Relaxed structures: W2Mo

Films of W2Mo with (100) faces were cut to different thicknesses. Each has the bulk's composition, and bare surfaces. The in-plane lattice was held at the bulk's, and all atoms relaxed.

W2Mo (C2/m), relaxed in PBE (Quantum ESPRESSO):
{"group": "C2/m", "cell": {"a": 10.046, "b": 3.174, "c": 6.344, "beta": 108.37}, "sites": [["Mo", "4i", 0.1664, 0.5, 0.3336], ["W", "2a", 0, 0, 0], ["W", "2c", 0, 0, 0.5], ["W", "4i", 0.1669, 0.5, 0.833]]}

The (100) surface of W2Mo (C2/m), 4.8 Å film, relaxed in PBE (Quantum ESPRESSO):
6
Lattice="3.1735 0 0 0 6.3444 0 0 0 16.1832" pbc="T T F"
W 0 0.003 6.611
Mo 0 3.175 6.617
W 1.587 1.589 8.092
W 1.587 4.761 8.092
Mo 0 0.003 9.566
W 0 3.175 9.573

The (100) surface of W2Mo (C2/m), 9.5 Å film, relaxed in PBE (Quantum ESPRESSO):
12
Lattice="3.1735 0 0 0 6.3444 0 0 0 20.95" pbc="T T F"
Mo 0 3.184 6.644
W 0 6.34 6.653
W 1.587 1.593 8.054
W 1.587 4.759 8.065
Mo 0 0.007 9.714
W 0 3.172 9.705
Mo 1.587 1.587 11.236
W 1.587 4.767 11.245
W 0 0.001 12.896
W 0 3.179 12.885
W 1.587 1.599 14.297
Mo 1.587 4.754 14.306

The (100) surface of W2Mo (C2/m), 14.3 Å film, relaxed in PBE (Quantum ESPRESSO):
18
Lattice="3.1735 0 0 0 6.3444 0 0 0 25.7168" pbc="T T F"
W 0 0.001 6.655
Mo 0 3.178 6.658
W 1.587 1.591 8.061
W 1.587 4.761 8.067
Mo 0 0.007 9.699
W 0 3.173 9.701
Mo 1.587 1.588 11.271
W 1.587 4.766 11.268
W 0 0.006 12.858
W 0 3.178 12.858
W 1.587 1.589 14.449
Mo 1.587 4.768 14.446
Mo 0 0.004 16.018
W 0 3.183 16.016
W 1.587 1.595 17.649
W 1.587 4.765 17.656
W 0 0.01 19.062
Mo 0 3.178 19.059

The (100) surface of W2Mo (C2/m), 19.1 Å film, relaxed in PBE (Quantum ESPRESSO):
24
Lattice="3.1735 0 0 0 6.3444 0 0 0 30.4836" pbc="T T F"
W 0 0.001 6.654
Mo 0 3.18 6.658
W 1.587 1.591 8.059
W 1.587 4.762 8.066
Mo 0 0.007 9.7
W 0 3.174 9.699
Mo 1.587 1.589 11.262
W 1.587 4.767 11.261
W 0 0.005 12.858
W 0 3.179 12.859
Mo 1.587 4.767 14.447
W 1.587 1.59 14.451
Mo 0 0.005 16.036
W 0 3.182 16.033
W 1.587 1.593 17.625
W 1.587 4.767 17.626
W 0 0.005 19.222
Mo 0 3.183 19.221
W 1.587 1.599 20.784
Mo 1.587 4.765 20.784
W 0 0.01 22.418
W 0 3.181 22.425
Mo 1.587 1.592 23.826
W 1.587 4.771 23.83
